Relaxed structures: Hf2PdNiSi4

One point defect at a time was put into Hf2PdNiSi4: Pd-on-Si antisite (site 3 of 4); Ni-on-Pd antisite. The perfect cell has 32 atoms. Its lattice was held, and the atoms relaxed.

Hf2PdNiSi4 (Pm), relaxed in r2SCAN+rVV10:
{"group": "Pm", "cell": {"a": 6.015, "b": 3.011, "c": 6.807, "beta": 90.21}, "sites": [["Hf", "1a", 0.4971, 0, 0.3042], ["Hf", "1a", 0.9958, 0, 0.1915], ["Ni", "1b", 0.0058, 0.5, 0.813], ["Pd", "1b", 0.5079, 0.5, 0.6846], ["Si", "1a", 0.3101, 0, 0.9212], ["Si", "1a", 0.8391, 0, 0.5837], ["Si", "1b", 0.1658, 0.5, 0.4916], ["Si", "1b", 0.6784, 0.5, 0.0103]]}

A neutral Pd-on-Si antisite (site 3 of 4) in Hf2PdNiSi4 (Pm), 32-atom cell, relaxed in r2SCAN:
32
Lattice="-6.0225 6.0664 0.0112 6.0225 6.0664 -0.0112 0.0118 -6.0664 -6.8112" pbc="T T T"
Si -1.809 -3.094 -6.254
Si -1.928 -0.035 -6.291
Si 4.214 0.061 -6.265
Si -1.928 3.068 -6.291
Ni 0.04 -4.55 -5.502
Ni -0.027 -1.512 -5.526
Ni -0.253 1.517 -5.494
Ni -0.027 4.545 -5.526
Pd -3.086 1.517 -4.659
Pd 2.981 4.482 -4.685
Pd -3.042 4.617 -4.674
Pd 3.062 1.517 -4.579
Si 0.974 0.083 -4.04
Si 0.974 2.951 -4.04
Si 0.991 6.024 -3.957
Si -5.032 3.075 -3.946
Si -0.983 -1.522 -3.334
Si -1.028 1.517 -3.332
Si -0.983 4.555 -3.334
Si -0.921 7.583 -3.3
Hf -2.951 3.046 -2.087
Hf 3.015 3.024 -2.096
Hf -3.008 6.076 -2.085
Hf 3.071 6.054 -2.098
Hf 0.032 0.009 -1.318
Hf 0.032 3.024 -1.318
Hf 0.006 6.061 -1.279
Hf 0.006 9.105 -1.279
Pd 2.002 7.583 -0.176
Si 1.928 4.499 -0.065
Si -4.095 4.601 -0.054
Si -4.08 7.583 -0.076

A neutral Pd-on-Si antisite (site 3 of 4) in Hf2PdNiSi4 (Pm), 32-atom cell, relaxed in PBEsol:
32
Lattice="-6.0286 5.9348 0.0133 6.0286 5.9348 -0.0133 0.0142 -5.9348 -6.8104" pbc="T T T"
Si -1.814 -3.024 -6.263
Si -1.914 -0.032 -6.294
Si 4.215 0.057 -6.276
Si -1.914 2.999 -6.294
Ni 0.033 -4.451 -5.518
Ni -0.033 -1.476 -5.543
Ni -0.226 1.484 -5.517
Ni -0.033 4.444 -5.543
Pd 2.983 4.397 -4.668
Pd -3.046 4.505 -4.655
Pd -3.084 1.484 -4.646
Pd 3.053 1.484 -4.574
Si 0.996 0.069 -4.032
Si 0.996 2.898 -4.032
Si -5.018 3.003 -3.936
Si 1.01 5.899 -3.949
Si -0.993 -1.486 -3.353
Si -1.026 1.484 -3.351
Si -0.993 4.453 -3.353
Si -0.947 7.419 -3.321
Hf -2.943 2.972 -2.079
Hf 3.016 2.968 -2.083
Hf -3.013 5.934 -2.07
Hf 3.086 5.93 -2.092
Hf 0.037 0.002 -1.32
Hf 0.037 2.965 -1.32
Hf -0.002 5.931 -1.294
Hf -0.002 8.906 -1.294
Pd 1.992 7.419 -0.152
Si -4.094 7.419 -0.055
Si 1.921 4.438 -0.038
Si -4.108 4.465 -0.025

A neutral Pd-on-Si antisite (site 3 of 4) in Hf2PdNiSi4 (Pm), 32-atom cell, relaxed in r2SCAN+rVV10:
32
Lattice="-6.0153 6.021 0.0114 6.0153 6.021 -0.0114 0.0121 -6.021 -6.8071" pbc="T T T"
Si -1.808 -3.07 -6.256
Si -1.925 -0.033 -6.291
Si 4.207 0.06 -6.267
Si -1.925 3.044 -6.291
Ni 0.037 -4.516 -5.502
Ni -0.029 -1.498 -5.527
Ni -0.248 1.505 -5.498
Ni -0.029 4.508 -5.527
Pd -3.083 1.505 -4.651
Pd 2.977 4.452 -4.677
Pd -3.039 4.58 -4.665
Pd 3.056 1.505 -4.575
Si 0.977 0.081 -4.035
Si 0.977 2.93 -4.035
Si 0.992 5.98 -3.951
Si -5.023 3.052 -3.939
Si -0.983 -1.508 -3.336
Si -1.024 1.505 -3.334
Si -0.983 4.518 -3.336
Si -0.925 7.526 -3.302
Hf -2.945 3.02 -2.085
Hf 3.009 3.004 -2.093
Hf -3.006 6.028 -2.081
Hf 3.07 6.011 -2.096
Hf 0.035 0.008 -1.317
Hf 0.035 3.003 -1.317
Hf 0.003 6.015 -1.282
Hf 0.003 9.037 -1.282
Pd 1.996 7.526 -0.167
Si 1.926 4.478 -0.058
Si -4.075 7.526 -0.07
Si -4.09 4.554 -0.046

A neutral Ni-on-Pd antisite in Hf2PdNiSi4 (Pm), 32-atom cell, relaxed in r2SCAN:
32
Lattice="-6.0225 6.0664 0.0112 6.0225 6.0664 -0.0112 0.0118 -6.0664 -6.8112" pbc="T T T"
Si -4.055 1.517 -6.776
Si -1.875 -2.995 -6.302
Si 4.148 -0.039 -6.313
Si -1.878 0.111 -6.184
Si -1.878 2.922 -6.184
Ni -0.055 -4.55 -5.547
Ni -0.018 -1.532 -5.523
Ni 0.015 1.517 -5.53
Ni -0.018 4.565 -5.523
Pd 2.983 1.517 -4.699
Pd -3.041 4.522 -4.67
Pd 2.981 4.578 -4.681
Ni -3.053 1.517 -4.648
Si 0.984 -0.011 -3.983
Si -5.007 2.969 -3.993
Si 0.984 3.044 -3.983
Si 1.016 6.131 -4.004
Si -1.045 1.517 -3.395
Si -0.983 -1.523 -3.343
Si -0.983 4.557 -3.343
Si -0.998 7.583 -3.345
Hf -2.993 3.035 -2.1
Hf 3.03 3.015 -2.074
Hf -2.993 6.085 -2.063
Hf 3.03 6.065 -2.112
Hf 0.052 0.016 -1.31
Hf 0.052 3.017 -1.31
Hf -0.014 6.066 -1.281
Hf -0.014 9.1 -1.281
Si -4.094 4.521 -0.074
Si 1.929 4.578 -0.085
Si 1.947 7.583 -0.111

A neutral Ni-on-Pd antisite in Hf2PdNiSi4 (Pm), 32-atom cell, relaxed in PBEsol:
32
Lattice="-6.0286 5.9348 0.0133 6.0286 5.9348 -0.0133 0.0142 -5.9348 -6.8104" pbc="T T T"
Si -4.065 1.484 -6.759
Si -1.862 -2.936 -6.306
Si 4.167 -0.031 -6.32
Si -1.865 0.086 -6.191
Si -1.865 2.881 -6.191
Ni -0.057 -4.451 -5.564
Ni -0.021 -1.496 -5.542
Ni 0.012 1.484 -5.545
Ni -0.021 4.464 -5.542
Pd 2.978 1.484 -4.681
Pd -3.053 4.434 -4.652
Pd 2.976 4.468 -4.665
Ni -3.059 1.484 -4.636
Si 1.001 -0.009 -3.97
Si -4.992 2.907 -3.986
Si 1.001 2.977 -3.97
Si 1.037 5.996 -3.999
Si -0.996 -1.492 -3.362
Si -1.061 1.484 -3.411
Si -0.996 4.459 -3.362
Si -1.011 7.419 -3.363
Hf -2.993 2.968 -2.088
Hf 3.038 2.952 -2.06
Hf 3.035 5.934 -2.102
Hf -2.991 5.95 -2.047
Hf 0.052 0.014 -1.322
Hf 0.052 2.953 -1.322
Hf -0.008 5.934 -1.295
Hf -0.008 8.903 -1.295
Si -4.105 4.427 -0.051
Si 1.924 4.475 -0.064
Si 1.94 7.419 -0.09

A neutral Ni-on-Pd antisite in Hf2PdNiSi4 (Pm), 32-atom cell, relaxed in r2SCAN+rVV10:
32
Lattice="-6.0153 6.021 0.0114 6.0153 6.021 -0.0114 0.0121 -6.021 -6.8071" pbc="T T T"
Si -4.052 1.505 -6.766
Si -1.872 -2.972 -6.304
Si 4.143 -0.039 -6.316
Si -1.874 0.106 -6.184
Si -1.874 2.904 -6.184
Ni -0.059 -4.516 -5.549
Ni -0.019 -1.519 -5.524
Ni 0.016 1.505 -5.53
Ni -0.019 4.53 -5.524
Pd 2.978 1.505 -4.692
Pd -3.04 4.49 -4.662
Pd 2.975 4.542 -4.673
Ni -3.051 1.505 -4.641
Si 0.986 -0.011 -3.976
Si -4.998 2.945 -3.987
Si 0.986 3.021 -3.976
Si 1.017 6.086 -3.999
Si -1.046 1.505 -3.396
Si -0.983 -1.512 -3.346
Si -0.983 4.523 -3.346
Si -0.999 7.526 -3.347
Hf -2.989 3.013 -2.098
Hf 3.028 2.992 -2.07
Hf -2.988 6.04 -2.058
Hf 3.026 6.019 -2.109
Hf 0.054 0.015 -1.312
Hf 0.054 2.995 -1.312
Hf -0.014 6.02 -1.282
Hf -0.014 9.032 -1.282
Si -4.088 4.487 -0.068
Si 1.927 4.545 -0.079
Si 1.945 7.526 -0.107
